Computed properties of Pd2C (I4/mcm)

This crystal was modelled from Co2B (I4/mcm) by replacing Co by Pd, then replacing B by C.

GPAW relaxed the cell in PBEsol, with GPAW's PBE PAW data sets, plane waves to 500 eV, Gaussian smearing of 0.1 eV. A copy was also relaxed with the machine-learned potential PET-MAD-S 1.6.

Computing times, on virtual CPUs of a shared AMD EPYC server
Method | k-points | One run
PBEsol (GPAW) | 9×9×9 | not given
r2SCAN (our DFT code) | 9×9×9 | 15 s on 1 CPU
mBEEF (VASP) | 9×9×9 | not given
HSE06 (our DFT code) | 7×7×7 | 29 s on 4 CPUs
PET-MAD-S 1.6 | n/a | under 1 s on 1 CPU
PBEsol+DMFT (w2dynamics) | 14×14×14 | not given
One run is the wall time to compute the 6-atom cell from scratch, at fixed geometry with those k-points, plus any analysis of its bands, orbitals and charges, which differs between methods. DMFT's k-points and times are for primitive cells, which can have fewer atoms, and one run covers its bands and all the iterations of its loop.

A machine-learned potential finds that this structure, once disturbed, distorts and gains at least 370 meV per atom. The formation energy's elemental references include diamond-cubic C. The density of states is a broadened average over interpolated bands, and can be 20% or more from the value at the Fermi level itself.

Tetragonal, I4/mcm (No. 140), with a = 5.237 Å, c = 5.112 Å
C 4a (0, 0, 1/4)
Pd 8h (0.309, 0.191, 0)

Formation energy (eV/atom): PBEsol gives 0.858, PET-MAD-S 1.6 gives 0.864
Volume per atom (Å³): PBEsol gives 11.68, PET-MAD-S 1.6 gives 11.87
Density of states at E_F (states/eV per atom): PBEsol gives 0.53
Highest phonon at Γ (cm⁻¹): PET-MAD-S 1.6 gives 234

It has no band gap in PBEsol. Dynamical mean-field theory (PBEsol+DMFT in w2dynamics; U = 5.1 eV and J = 0.7 eV on Pd d) describes the paramagnet at 600 K. Such results depend on U and J. The paramagnet is a Fermi liquid. It has a mass enhancement of 1.0 and no large unscreened d moment.

At 0 K, PBEsol in our DFT code finds it unstable, with imaginary vibration at the zone centre (down to 237i cm⁻¹). r2SCAN in our DFT code and mBEEF in the program VASP relax the crystal into a higher symmetry, or very nearly so. In PBEsol it is unstable against its elements.